Relaxed structures: NiAl4

In NiAl4 at 10 GPa, every Ni atom was replaced by Co or Pt. Each began in the structure of NiAl4, and the atoms and the lattice relaxed at 10 GPa within its symmetry.

NiAl4 (C2/m), at 10 GPa, relaxed in LDA (VASP):
{"group": "C2/m", "cell": {"a": 8.779, "b": 2.716, "c": 6.408, "beta": 121.22}, "sites": [["Al", "4i", 0.0818, 0, 0.3752], ["Al", "4i", 0.2247, 0.5, 0.8119], ["Ni", "2b", 0, 0.5, 0]]}

NiAl4 (C2/m), at 10 GPa, relaxed in rev-vdW-DF2 (CP2K):
{"group": "C2/m", "cell": {"a": 8.823, "b": 2.753, "c": 6.474, "beta": 120.63}, "sites": [["Al", "4i", 0.0829, 0, 0.3766], ["Al", "4i", 0.2228, 0.5, 0.8117], ["Ni", "2b", 0, 0.5, 0]]}

CoAl4 (C2/m), at 10 GPa, relaxed in LDA (VASP):
{"group": "C2/m", "cell": {"a": 8.909, "b": 2.674, "c": 6.365, "beta": 122.06}, "sites": [["Al", "4i", 0.077, 0, 0.3697], ["Al", "4i", 0.2298, 0.5, 0.8123], ["Co", "2b", 0, 0.5, 0]]}

CoAl4 (C2/m), at 10 GPa, relaxed in rev-vdW-DF2 (CP2K):
{"group": "C2/m", "cell": {"a": 8.941, "b": 2.708, "c": 6.423, "beta": 121.32}, "sites": [["Al", "4i", 0.0793, 0, 0.3723], ["Al", "4i", 0.227, 0.5, 0.8118], ["Co", "2b", 0, 0.5, 0]]}

PtAl4 (C2/m), at 10 GPa, relaxed in LDA (VASP):
{"group": "C2/m", "cell": {"a": 8.719, "b": 2.818, "c": 6.502, "beta": 118.67}, "sites": [["Al", "4i", 0.0944, 0, 0.3939], ["Al", "4i", 0.209, 0.5, 0.8045], ["Pt", "2b", 0, 0.5, 0]]}

PtAl4 (C2/m), at 10 GPa, relaxed in rev-vdW-DF2 (CP2K):
{"group": "C2/m", "cell": {"a": 8.797, "b": 2.858, "c": 6.561, "beta": 118.54}, "sites": [["Al", "4i", 0.0943, 0, 0.3939], ["Al", "4i", 0.2092, 0.5, 0.8044], ["Pt", "2b", 0, 0.5, 0]]}
